Relaxed structures: Zn2SnSiP4

In Zn2SnSiP4, every Zn atom was replaced by Cu or Pb. Each began in the structure of Zn2SnSiP4, and the atoms and the lattice relaxed within its symmetry.

Zn2SnSiP4 (I-4), relaxed in PBEsol (our DFT code):
{"group": "I-4", "cell": {"a": 5.485, "c": 10.867}, "sites": [["P", "8g", 0.2285, 0.2455, 0.1334], ["Si", "2c", 0, 0.5, 0.25], ["Sn", "2b", 0, 0, 0.5], ["Zn", "2a", 0, 0, 0], ["Zn", "2d", 0, 0.5, 0.75]]}

Zn2SnSiP4 (I-4), relaxed in rVV10+U (VASP):
{"group": "I-4", "cell": {"a": 5.571, "c": 11.029}, "sites": [["P", "8g", 0.2269, 0.2468, 0.1338], ["Si", "2c", 0, 0.5, 0.25], ["Sn", "2b", 0, 0, 0.5], ["Zn", "2a", 0, 0, 0], ["Zn", "2d", 0, 0.5, 0.75]]}

Zn2SnSiP4 (I-4), relaxed in SCAN+rVV10 (VASP):
{"group": "I-4", "cell": {"a": 5.488, "c": 10.851}, "sites": [["P", "8g", 0.228, 0.2471, 0.1335], ["Si", "2c", 0, 0.5, 0.25], ["Sn", "2b", 0, 0, 0.5], ["Zn", "2a", 0, 0, 0], ["Zn", "2d", 0, 0.5, 0.75]]}

Zn2SnSiP4 (I-4), relaxed in r2SCAN+rVV10 (our DFT code):
{"group": "I-4", "cell": {"a": 5.494, "c": 10.872}, "sites": [["P", "8g", 0.2285, 0.2475, 0.1333], ["Si", "2c", 0, 0.5, 0.25], ["Sn", "2b", 0, 0, 0.5], ["Zn", "2a", 0, 0, 0], ["Zn", "2d", 0, 0.5, 0.75]]}

Zn2SnSiP4 (I-4), relaxed in LDA (SIESTA):
{"group": "I-4", "cell": {"a": 5.454, "c": 10.822}, "sites": [["P", "8g", 0.2285, 0.2436, 0.1335], ["Si", "2c", 0, 0.5, 0.25], ["Sn", "2b", 0, 0, 0.5], ["Zn", "2a", 0, 0, 0], ["Zn", "2d", 0, 0.5, 0.75]]}

Cu2SnSiP4 (I-4), relaxed in PBEsol (our DFT code):
{"group": "I-4", "cell": {"a": 5.339, "c": 10.681}, "sites": [["Cu", "2a", 0, 0, 0], ["Cu", "2d", 0, 0.5, 0.75], ["P", "8g", 0.2248, 0.7731, 0.8644], ["Si", "2c", 0, 0.5, 0.25], ["Sn", "2b", 0, 0, 0.5]]}

Cu2SnSiP4 (I-4), relaxed in HSE06 (our DFT code):
{"group": "I-4", "cell": {"a": 5.427, "c": 10.568}, "sites": [["Cu", "2a", 0, 0, 0], ["Cu", "2d", 0, 0.5, 0.75], ["P", "8g", 0.2264, 0.2327, 0.1358], ["Si", "2c", 0, 0.5, 0.25], ["Sn", "2b", 0, 0, 0.5]]}

Pb2SnSiP4 (I-4), unstable to distortion according to a learned potential, relaxed in PBEsol (our DFT code):
{"group": "I-4", "cell": {"a": 6.844, "c": 8.132}, "sites": [["P", "8g", 0.1896, 0.7311, 0.3622], ["Pb", "2a", 0, 0, 0], ["Pb", "2d", 0, 0.5, 0.75], ["Si", "2c", 0, 0.5, 0.25], ["Sn", "2b", 0, 0, 0.5]]}

Pb2SnSiP4 (I-4), unstable to distortion according to a learned potential, relaxed in rVV10+U (VASP):
{"group": "I-4", "cell": {"a": 6.935, "c": 8.601}, "sites": [["P", "8g", 0.1851, 0.7284, 0.3645], ["Pb", "2a", 0, 0, 0], ["Pb", "2d", 0, 0.5, 0.75], ["Si", "2c", 0, 0.5, 0.25], ["Sn", "2b", 0, 0, 0.5]]}

Pb2SnSiP4 (I-4), unstable to distortion according to a learned potential, relaxed in SCAN+rVV10 (VASP):
{"group": "I-4", "cell": {"a": 6.795, "c": 8.522}, "sites": [["P", "8g", 0.1871, 0.7294, 0.3645], ["Pb", "2a", 0, 0, 0], ["Pb", "2d", 0, 0.5, 0.75], ["Si", "2c", 0, 0.5, 0.25], ["Sn", "2b", 0, 0, 0.5]]}

Pb2SnSiP4 (I-4), unstable to distortion according to a learned potential, relaxed in r2SCAN+rVV10 (our DFT code):
{"group": "I-4", "cell": {"a": 6.84, "c": 8.351}, "sites": [["P", "8g", 0.1858, 0.7304, 0.3648], ["Pb", "2a", 0, 0, 0], ["Pb", "2d", 0, 0.5, 0.75], ["Si", "2c", 0, 0.5, 0.25], ["Sn", "2b", 0, 0, 0.5]]}

Pb2SnSiP4 (I-4), unstable to distortion according to a learned potential, relaxed in LDA (SIESTA) (doubtful: it relaxed to a cell whose proportions differ from the given one's by over 8%):
{"group": "I-4", "cell": {"a": 6.847, "c": 7.989}, "sites": [["P", "8g", 0.1907, 0.7306, 0.3624], ["Pb", "2a", 0, 0, 0], ["Pb", "2d", 0, 0.5, 0.75], ["Si", "2c", 0, 0.5, 0.25], ["Sn", "2b", 0, 0, 0.5]]}
